Trigonal CuPbF6 from first principles

This crystal was modelled from CuPbF6 (R-3) by rearranging the Cu and Pb atoms into a pattern of space group P-3.

Method
VASP relaxed the cell in r2SCAN, with PBE PAW potentials (F, Cu, Pb_d), a 520 eV cutoff, Gaussian smearing of 0.1 eV. A copy was also relaxed with the machine-learned potential SevenNet-0.

Computing times, on virtual CPUs of a shared Intel Xeon server
Method | k-points | One run
r2SCAN (VASP) | 7×7×2 | not given
r2SCAN (GPAW) | 7×7×2 | 46 min on 8 CPUs
HSE06 (VASP) | 4×4×1 | not given
SevenNet-0 | n/a | under 1 s on 1 CPU
One run is the wall time to compute the 24-atom cell from scratch, at fixed geometry with those k-points, plus any analysis of its bands, orbitals and charges, which differs between methods.

r2SCAN tends to overstate a metal's moments. r2SCAN often misses the gap of magnetic compounds like this one. The density of states is a broadened average over interpolated bands, and can be 20% or more from the value at the Fermi level itself. The spins were started parallel, and another order may lie lower.

Properties
Property | r2SCAN | SevenNet-0
Formation energy (eV/atom) | −1.942 | −1.711
Spin moment per atom (μB) | 0.14 | n/a
Volume per atom (Å³) | 13.99 | 15.90
Bulk modulus (GPa) | n/a | 15
Density of states within 0.4 eV of E_F (states/eV per atom) | 0.23 | n/a

It has no band gap in r2SCAN, and the states at the Fermi level are mainly Cu d and F p. In GPAW, r2SCAN converged to another spin state. PBEsol+DMFT in the program w2dynamics has no result, as it moved more charge than its fixed density allows.

Stability
At 0 K, SevenNet-0 finds no imaginary vibration at the zone centre. In r2SCAN another ordering, of space group R-3, lies 36 meV/atom lower.

Structure
Trigonal, P-3 (No. 147), with a = 5.110 Å, c = 14.848 Å
F 6g (0.3336, 0.0513, 0.4274), 6g (0.6510, 0.0189, 0.2790), 6g (0.0103, 0.3530, 0.1111)
Cu 2d (2/3, 1/3, 0.3607), 1b (0, 0, 1/2)
Pb 1a (0, 0, 0), 2d (1/3, 2/3, 0.1989)